Crystal record: PbCo2CO (Fmmm)

This crystal was derived from BaCo2CO (Fmmm; itself made from BaFe2N2 by substitution) by replacing Ba by Pb.

VASP relaxed the cell in PBE, with PBE PAW potentials (C, O, Co, Pb_d), a 520 eV cutoff, Gaussian smearing of 0.1 eV. A copy was also relaxed with the machine-learned potential PET-OMat-S.

Computing times, on virtual CPUs of a shared server
Method | k-points | One run
PBE (VASP) | 6×6×6 | 3.4 min on 8 CPUs
PET-OMat-S | n/a | under 1 s on 1 CPU
One run is the wall time to compute the 10-atom cell from scratch, at fixed geometry with those k-points, plus any analysis of its bands, orbitals and charges, which differs between methods.

A machine-learned potential finds that this structure, once disturbed, distorts and gains at least 21 meV per atom. The density of states is a broadened average over interpolated bands, and can be 20% or more from the value at the Fermi level itself. The formation energy's elemental references include diamond-cubic C. The spins were started parallel, and another order may lie lower.

Property | PBE | PET-OMat-S
Formation energy (eV/atom) | 0.041 | n/a
Spin moment per atom (μB) | 0.04 | n/a
Volume per atom (Å³) | 15.53 | 15.68
Density of states at E_F (states/eV per atom) | 0.48 | n/a

It has no band gap in PBE, and the states at the Fermi level are mainly Co d.

At 0 K, PET-OMat-S finds it unstable, with imaginary vibration at the zone centre (down to 79i cm⁻¹). In PBE it is unstable against its elements.

The crystal is orthorhombic (Fmmm). Its primitive cell in JSON:
{"lattice_angstrom": [[0.0, 4.3206, 4.1242], [4.3579, 0.0, 4.1242], [4.3579, 4.3206, 0.0]], "species": ["C", "C", "O", "O", "Co", "Co", "Co", "Co", "Pb", "Pb"], "fractional": [[0.8428, 0.1572, 0.8428], [0.1572, 0.8428, 0.1572], [0.6602, 0.3398, 0.3398], [0.3398, 0.6602, 0.6602], [0.1348, 0.8652, 0.8652], [0.8652, 0.1348, 0.1348], [0.3582, 0.6418, 0.3582], [0.6418, 0.3582, 0.6418], [0.75, 0.75, 0.75], [0.25, 0.25, 0.25]]}